Relaxed structures: Fe4CoNi3

One point defect at a time was put into Fe4CoNi3: Ni-on-Fe antisite; Ni vacancy (next to 2 Co, 8 Fe and 2 Ni). The perfect cell has 32 atoms. Its lattice was held, and the atoms relaxed.

Fe4CoNi3 (Cmmm), spin-polarized, relaxed in PBE:
{"group": "Cmmm", "cell": {"a": 5.054, "b": 14.243, "c": 2.515}, "sites": [["Co", "2d", 0, 0, 0.5], ["Fe", "8p", 0.2486, 0.1245, 0], ["Ni", "2c", 0, 0.5, 0.5], ["Ni", "4j", 0, 0.2509, 0.5]]}

A neutral Ni-on-Fe antisite in Fe4CoNi3 (Cmmm), 32-atom cell, spin-polarized, relaxed in PBE:
32
Lattice="5.0537 0 5.0299 -5.0537 0 5.0299 2.5269 -7.1216 0" pbc="T T T"
Co 2.529 -7.119 1.267
Ni 2.525 -3.557 1.258
Fe 1.275 -5.349 2.531
Fe 3.784 -5.347 2.513
Fe -1.249 -1.78 2.515
Fe 1.264 -1.769 2.508
Ni 0.013 -7.118 3.783
Co 2.507 -7.11 3.79
Ni 5.05 -7.114 3.769
Ni -2.529 -3.557 3.772
Ni 0.006 -3.572 3.776
Ni 2.518 -3.553 3.781
Ni 5.056 -3.581 3.774
Fe -1.254 -5.354 5.03
Fe 6.33 -5.356 5.03
Ni 1.266 -5.34 5.03
Fe 3.771 -5.347 5.03
Fe -3.803 -1.775 5.03
Fe -1.266 -1.803 5.03
Fe 1.249 -1.752 5.03
Fe 3.797 -1.767 5.03
Ni 0.013 -7.118 6.276
Co 2.507 -7.11 6.27
Ni 5.05 -7.114 6.291
Ni 0.006 -3.572 6.284
Ni 2.518 -3.553 6.279
Ni 5.056 -3.581 6.286
Fe 1.275 -5.349 7.528
Fe 3.784 -5.347 7.547
Fe -1.249 -1.78 7.544
Fe 1.264 -1.769 7.552
Co 2.529 -7.119 8.793

A neutral Ni vacancy (next to 2 Co, 8 Fe and 2 Ni) in Fe4CoNi3 (Cmmm), 32-atom cell, spin-polarized, relaxed in PBE:
{"group": "C2/m", "cell": {"a": 10.107, "b": 10.06, "c": 7.557, "beta": 109.54}, "sites": [["Co", "4e", 0.25, 0.25, 0], ["Co", "4i", 0.2497, 0, 0.0014], ["Fe", "8j", 0.0626, 0.375, 0.7495], ["Fe", "8j", 0.0649, 0.1242, 0.7554], ["Fe", "8j", 0.1857, 0.1251, 0.2443], ["Fe", "8j", 0.189, 0.3759, 0.2508], ["Ni", "2b", 0, 0.5, 0], ["Ni", "4g", 0, 0.2508, 0], ["Ni", "4i", 0.1225, 0, 0.4927], ["Ni", "4i", 0.126, 0.5, 0.5006], ["Ni", "8j", 0.1246, 0.2495, 0.4985]]}
